Relaxed structures: InGa2N2As

Biaxial strain was applied to InGa2N2As in the (11-20) plane. Positive strain is tensile. Indices refer to the conventional cell of the ordered crystal (P3m1). The atoms and the rest of the lattice relaxed, so that the only stress is the imposed one.

InGa2N2As (P3m1), relaxed in PBEsol (VASP):
{"group": "P3m1", "cell": {"a": 3.547, "c": 8.942}, "sites": [["As", "1a", 0, 0, 0.2446], ["Ga", "1a", 0, 0, 0.9687], ["Ga", "1c", "2/3", "1/3", 0.3718], ["In", "1b", "1/3", "2/3", 0.6672], ["N", "1b", "1/3", "2/3", 0.9113], ["N", "1c", "2/3", "1/3", 0.5865]]}

InGa2N2As (P3m1), -1% biaxial strain in the (11-20) plane, relaxed in PBEsol (VASP):
{"group": "Cm", "cell": {"a": 6.083, "b": 3.577, "c": 8.853, "beta": 90.0}, "sites": [["As", "2a", 0.0025, 0, 0.2445], ["Ga", "2a", 0.1659, 0.5, 0.3711], ["Ga", "2a", 0.4999, 0.5, 0.9685], ["In", "2a", 0.3315, 0, 0.6668], ["N", "2a", 0.1673, 0.5, 0.5871], ["N", "2a", 0.3329, 0, 0.912]]}

InGa2N2As (P3m1), -2% biaxial strain in the (11-20) plane, relaxed in PBEsol (VASP):
{"group": "Cm", "cell": {"a": 6.021, "b": 3.605, "c": 8.763, "beta": 90.0}, "sites": [["As", "2a", 0.0049, 0, 0.2444], ["Ga", "2a", 0.1654, 0.5, 0.3705], ["Ga", "2a", 0.4994, 0.5, 0.9682], ["In", "2a", 0.3297, 0, 0.6664], ["N", "2a", 0.168, 0.5, 0.5879], ["N", "2a", 0.3325, 0, 0.9127]]}

InGa2N2As (P3m1), -3% biaxial strain in the (11-20) plane, relaxed in PBEsol (VASP):
{"group": "Cm", "cell": {"a": 5.96, "b": 3.639, "c": 8.674, "beta": 90.0}, "sites": [["As", "2a", 0.008, 0, 0.2445], ["Ga", "2a", 0.1646, 0.5, 0.3698], ["Ga", "2a", 0.4984, 0.5, 0.9679], ["In", "2a", 0.3278, 0, 0.6657], ["N", "2a", 0.169, 0.5, 0.5887], ["N", "2a", 0.3322, 0, 0.9134]]}

InGa2N2As (P3m1), -3% biaxial strain in the (11-20) plane, other dimensions held, relaxed in PBEsol (VASP):
{"group": "Cm", "cell": {"a": 5.96, "b": 3.547, "c": 8.674, "beta": 90.0}, "sites": [["As", "2a", 0.0044, 0, 0.2429], ["Ga", "2a", 0.1657, 0.5, 0.3704], ["Ga", "2a", 0.4987, 0.5, 0.9679], ["In", "2a", 0.3302, 0, 0.6669], ["N", "2a", 0.168, 0.5, 0.5882], ["N", "2a", 0.3329, 0, 0.9137]]}
